Crystal record: Sc6PBi5 (C2/m)

Sc6PBi5 was derived from Sc6PAs5 (C2/m) by replacing As by Bi.

How was it computed?
The geometry is from r2SCAN (VASP, 450 eV cutoff) under symmetry constraints. Single-point runs followed with the hybrid HSE06 (VASP). Values from PBEsol (VASP) and the machine-learned potential PET-MAD-S 1.6 follow a separate relaxation.

Computing times, on virtual CPUs of a shared Intel Xeon server
Method | k-points | One run
r2SCAN (VASP) | 6×6×5 | not given
r2SCAN (GPAW) | 6×6×5 | 49 min on 8 CPUs
PBEsol (VASP) | 6×6×5 | not given
HSE06 (VASP) | 6×6×6 | not given
PET-MAD-S 1.6 | n/a | under 1 s on 1 CPU
One run is the wall time to compute the 12-atom cell from scratch, at fixed geometry with those k-points, plus any analysis of its bands, orbitals and charges, which differs between methods. HSE06 (VASP) takes its exact exchange from every second k-point along each axis.

The formation energy's elemental references include orthorhombic P. HSE06 tends to make a metal's bands too wide and its moments too large, so a GGA is often nearer to measurement. The density of states is a broadened average over interpolated bands, and can be 20% or more from the value at the Fermi level itself.

Where are the atoms?
The crystal is monoclinic (C2/m). Its primitive cell in POSCAR format:
Sc6PBi5
1.0
3.6215 -6.2559 -0.0015
3.6215 6.2559 -0.0015
-2.4156 0 6.8008
P Sc Bi
1 6 5
Direct
0.5 0.5 0.5
0.2721 0.2721 0.7435
0.7279 0.7279 0.2565
0.8871 0.5773 0.7336
0.1129 0.4227 0.2664
0.4227 0.1129 0.2664
0.5773 0.8871 0.7336
0 0 0
0.6752 0.3248 0
0.3248 0.6752 0
0.8352 0.1648 0.5
0.1648 0.8352 0.5

What does the calculation predict?
Property | r2SCAN | HSE06 | PBEsol | PET-MAD-S 1.6
Formation energy (eV/atom) | −0.960 | n/a | −0.836 | −0.993
Volume per atom (Å³) | 25.68 | n/a | 24.73 | 25.73
Bulk modulus (GPa) | n/a | n/a | n/a | 65
Density of states within 0.4 eV of E_F (states/eV per atom) | 0.21 | 0.15 | 0.30 | n/a

It has no band gap in r2SCAN, and the states at the Fermi level are mainly Sc d and Bi p. It has none in HSE06 either.

What is known of its stability?
At 0 K, PET-MAD-S 1.6 finds no imaginary vibration at the zone centre.